Relaxed structures: Ge2Si5C

One point defect at a time was put into Ge2Si5C: Si vacancy (site 3 of 4); H interstitial; O interstitial. The perfect cell has 32 atoms. Its lattice was held, and the atoms relaxed.

Ge2Si5C (Amm2), relaxed in r2SCAN:
{"group": "Amm2", "cell": {"a": 3.683, "b": 7.484, "c": 10.546}, "sites": [["C", "2a", 0, 0, 0.7475], ["Ge", "4d", 0, 0.2271, 0.864], ["Si", "2a", 0, 0, 0.249], ["Si", "2b", 0.5, 0, 0.1234], ["Si", "2b", 0.5, 0, 0.646], ["Si", "4e", 0.5, 0.2489, 0.5031]]}

A neutral Si vacancy (site 3 of 4) in Ge2Si5C (Amm2), 32-atom cell, relaxed in r2SCAN:
{"group": "Imm2", "cell": {"a": 7.484, "b": 14.732, "c": 10.546}, "sites": [["C", "4d", 0, 0.123, 0.753], ["C", "4d", 0, 0.3758, 0.746], ["Ge", "8e", 0.2198, 0.1197, 0.8763], ["Ge", "8e", 0.2381, 0.3773, 0.8508], ["Si", "2a", 0, 0, 0.6485], ["Si", "2b", 0, 0.5, 0.1201], ["Si", "2b", 0, 0.5, 0.6478], ["Si", "4c", 0.206, 0, 0.0417], ["Si", "4c", 0.245, 0, 0.4996], ["Si", "4d", 0, 0.106, 0.2045], ["Si", "4d", 0, 0.2494, 0.6473], ["Si", "4d", 0, 0.2549, 0.1234], ["Si", "4d", 0, 0.3797, 0.2604], ["Si", "8e", 0.2461, 0.2459, 0.5004]]}

A neutral Si vacancy (site 3 of 4) in Ge2Si5C (Amm2), 32-atom cell, relaxed in PBEsol:
{"group": "Imm2", "cell": {"a": 7.481, "b": 14.664, "c": 10.514}, "sites": [["C", "4d", 0, 0.1245, 0.2546], ["C", "4d", 0, 0.3769, 0.247], ["Ge", "8e", 0.2186, 0.381, 0.1235], ["Ge", "8e", 0.2383, 0.1229, 0.1511], ["Si", "2a", 0, 0, 0.3521], ["Si", "2a", 0, 0, 0.8813], ["Si", "2b", 0, 0.5, 0.3498], ["Si", "4c", 0.2034, 0.5, 0.9559], ["Si", "4c", 0.2431, 0.5, 0.5005], ["Si", "4d", 0, 0.1201, 0.7385], ["Si", "4d", 0, 0.2456, 0.8762], ["Si", "4d", 0, 0.2508, 0.3507], ["Si", "4d", 0, 0.3974, 0.7987], ["Si", "8e", 0.2447, 0.2543, 0.4991]]}

A neutral H interstitial in Ge2Si5C (Amm2), 32-atom cell, relaxed in r2SCAN:
33
Lattice="0 -7.4839 0 7.3661 -3.7419 5.273 -7.3661 3.7419 5.273" pbc="T T T"
Si 1.853 -3.742 1.486
Si -1.608 -3.742 1.633
Si 0.026 -7.484 2.616
Si 3.697 -7.484 2.647
C -3.35 -3.742 2.63
Si -3.624 0 2.646
C 0.149 -3.742 2.65
Ge -3.622 -5.422 3.827
Ge 3.695 -5.38 3.761
Ge -3.622 -2.062 3.827
Ge 3.695 -2.104 3.761
Ge 0.071 -5.472 3.879
Ge 0.071 -2.012 3.879
Si -5.538 -1.898 5.237
Si -5.538 1.898 5.237
Si -1.819 -5.636 5.318
Si 1.958 -5.6 5.309
Si 1.958 -1.883 5.309
Si -1.819 -1.848 5.318
Si 5.478 -9.277 5.359
Si 5.478 -5.69 5.359
Si 2.978 -7.484 6.27
Si 5.548 -3.742 6.544
Si -5.497 -3.742 6.559
Si -1.84 -3.742 6.564
Si 1.876 -3.742 6.627
Si -2.04 0 6.822
H 0.337 -7.484 7.282
C -3.757 0 7.741
Si -0.012 -3.742 7.91
C -0.483 0 8.016
Ge -0.111 -5.787 9.135
Ge -0.111 -1.697 9.135

A neutral H interstitial in Ge2Si5C (Amm2), 32-atom cell, relaxed in PBEsol:
33
Lattice="0 -7.4807 0 7.3322 -3.7403 5.257 -7.3322 3.7403 5.257" pbc="T T T"
Si 1.838 -3.74 1.474
Si -1.508 -3.74 1.702
Si 0.013 -7.481 2.598
C -3.285 -3.74 2.626
Si -3.6 0 2.636
Si 3.679 -7.481 2.693
C 0.201 -3.74 2.679
Ge 3.649 -5.33 3.722
Ge 3.649 -2.15 3.722
Ge -3.614 -5.403 3.792
Ge -3.614 -2.078 3.792
Ge 0.085 -5.468 3.872
Ge 0.085 -2.013 3.872
Si -5.533 -1.894 5.215
Si -5.533 1.894 5.215
Si -1.819 -5.634 5.3
Si 1.953 -5.628 5.32
Si 1.953 -1.852 5.32
Si -1.819 -1.846 5.3
Si 5.388 -9.213 5.371
Si 5.388 -5.749 5.371
Si 3.181 -7.481 6.138
Si -5.458 -3.74 6.54
Si 5.513 -3.74 6.478
Si -1.847 -3.74 6.551
Si 1.858 -3.74 6.603
Si -2.037 0 6.787
H 0.343 -7.481 7.274
C -3.756 0 7.669
Si -0.018 -3.74 7.909
C -0.506 0 7.996
Ge -0.163 -5.794 9.12
Ge -0.163 -1.686 9.12

A neutral O interstitial in Ge2Si5C (Amm2), 32-atom cell, relaxed in r2SCAN:
33
Lattice="0 -7.4839 0 7.3661 -3.7419 5.273 -7.3661 3.7419 5.273" pbc="T T T"
Si -1.806 0.002 1.309
Si -1.806 -3.71 1.47
Si 1.931 -3.74 1.492
C 0.114 -3.664 2.502
Si 0.023 -7.461 2.645
Si -3.636 0.023 2.645
Si 3.688 -7.556 2.654
Ge -3.702 -5.313 3.695
Ge 0.089 -5.313 3.695
Ge 3.715 -2.117 3.849
Ge -3.65 -2.043 3.835
Ge 0.038 -2.043 3.835
Ge 3.693 -5.506 3.865
Si -1.806 -5.34 5
Si 5.56 -9.358 5.297
Si 1.816 -5.621 5.282
Si 5.56 -5.606 5.288
Si -1.806 -2.085 5.326
Si -5.484 -1.892 5.306
Si 1.872 -1.892 5.306
Si -5.428 1.863 5.282
O -1.806 0.635 5.604
Si -5.501 -3.767 6.584
Si 1.889 -3.767 6.584
Si -1.806 -3.88 6.665
Si 1.823 -7.482 6.765
Si -1.806 -0.314 6.922
C 3.64 -7.406 7.775
Si 0.066 -3.814 7.927
C -3.625 -0.086 7.9
C 0.013 -0.086 7.9
Ge 0.039 -5.859 9.122
Ge 0.06 -1.764 9.138

A neutral O interstitial in Ge2Si5C (Amm2), 32-atom cell, relaxed in PBEsol:
33
Lattice="0 -7.4807 0 7.3322 -3.7403 5.257 -7.3322 3.7403 5.257" pbc="T T T"
Si -1.798 0.012 1.299
Si -1.798 -3.696 1.486
Si 1.925 -3.73 1.5
C 0.113 -3.651 2.484
Si 0.019 -7.456 2.655
Si 3.659 -7.549 2.665
Si -3.614 0.024 2.655
Ge -3.691 -5.295 3.669
Ge 0.095 -5.295 3.669
Ge 3.678 -5.483 3.841
Ge -3.629 -2.053 3.819
Ge 0.033 -2.053 3.819
Ge 3.694 -2.122 3.836
Si -1.798 -5.361 4.981
Si 5.534 -9.332 5.287
Si 1.806 -5.622 5.266
Si 5.534 -5.601 5.275
Si -1.798 -2.121 5.327
Si -5.456 -1.879 5.301
Si 1.861 -1.879 5.301
Si -5.401 1.859 5.266
O -1.798 0.566 5.517
Si -5.482 -3.764 6.562
Si 1.886 -3.764 6.562
Si -1.798 -3.925 6.669
Si 1.811 -7.47 6.757
Si -1.798 -0.323 6.904
C 3.624 -7.391 7.741
Si 0.077 -3.808 7.922
C -3.611 -0.071 7.866
C 0.015 -0.071 7.866
Ge 0.043 -5.863 9.093
Ge 0.059 -1.743 9.098
